Relaxed structures: Ta4RuNi

Films of Ta4RuNi with (100) faces were cut to different thicknesses. Each has the bulk's composition, and bare surfaces. The in-plane lattice was held at the bulk's, and all atoms relaxed.

The (100) surface of Ta4RuNi (I422), 6.3 Å film, relaxed in PBE (Quantum ESPRESSO):
12
Lattice="5.0673 0 0 0 6.2542 0 0 0 18.112" pbc="T T F"
Ta 3.755 1.011 6.855
Ta 1.312 5.244 6.855
Ru 0 3.127 7.212
Ni 2.534 3.127 7.436
Ta 1.238 1.053 8.546
Ta 3.829 5.202 8.546
Ta 3.772 2.074 9.566
Ta 1.296 4.18 9.566
Ni 0 0 10.676
Ru 2.534 0 10.9
Ta 1.221 2.116 11.256
Ta 3.846 4.138 11.256

The (100) surface of Ta4RuNi (I422), 9.4 Å film, relaxed in PBE (Quantum ESPRESSO):
18
Lattice="5.0673 0 0 0 6.2542 0 0 0 21.2388" pbc="T T F"
Ta 3.78 1.002 6.882
Ta 1.287 5.252 6.882
Ru 0 3.127 7.236
Ni 2.534 3.127 7.473
Ta 1.244 1.075 8.55
Ta 3.823 5.18 8.55
Ta 3.812 2.158 9.609
Ta 1.255 4.096 9.609
Ni 0 0 10.619
Ru 2.534 0 10.619
Ta 1.255 2.158 11.629
Ta 3.812 4.096 11.629
Ta 3.823 1.075 12.688
Ta 1.244 5.18 12.688
Ni 2.534 3.127 13.766
Ru 0 3.127 14.003
Ta 1.287 1.002 14.357
Ta 3.78 5.252 14.357

The (100) surface of Ta4RuNi (I422), 12.5 Å film, relaxed in PBE (Quantum ESPRESSO):
24
Lattice="5.0673 0 0 0 6.2542 0 0 0 24.3656" pbc="T T F"
Ta 3.789 0.994 6.888
Ta 1.279 5.26 6.888
Ru 0 3.127 7.233
Ni 2.534 3.127 7.464
Ta 1.244 1.074 8.551
Ta 3.824 5.18 8.551
Ta 3.808 2.172 9.597
Ta 1.259 4.082 9.597
Ni 0 0 10.645
Ru 2.534 0 10.678
Ta 1.264 2.121 11.613
Ta 3.803 4.133 11.613
Ta 3.798 1.006 12.753
Ta 1.269 5.248 12.753
Ru 0 3.127 13.687
Ni 2.534 3.127 13.721
Ta 1.275 0.955 14.769
Ta 3.793 5.299 14.769
Ta 3.777 2.053 15.815
Ta 1.29 4.201 15.815
Ni 0 0 16.901
Ru 2.534 0 17.133
Ta 1.255 2.133 17.478
Ta 3.812 4.121 17.478
